Relaxed structures: TiN

Biaxial strain was applied to TiN in the (110) plane. Positive strain is tensile. The atoms and the rest of the lattice relaxed, so that the only stress is the imposed one.

TiN (Fm-3m), -1% biaxial strain in the (110) plane, relaxed in PBEsol (GPAW):
{"group": "Immm", "cell": {"a": 2.947, "b": 2.995, "c": 4.168}, "sites": [["N", "2c", 0, 0, 0.5], ["Ti", "2a", 0, 0, 0]]}

TiN (Fm-3m), +2% biaxial strain in the (110) plane, other dimensions held, relaxed in PBEsol (GPAW):
{"group": "Immm", "cell": {"a": 2.977, "b": 3.037, "c": 4.295}, "sites": [["N", "2c", 0, 0, 0.5], ["Ti", "2a", 0, 0, 0]]}
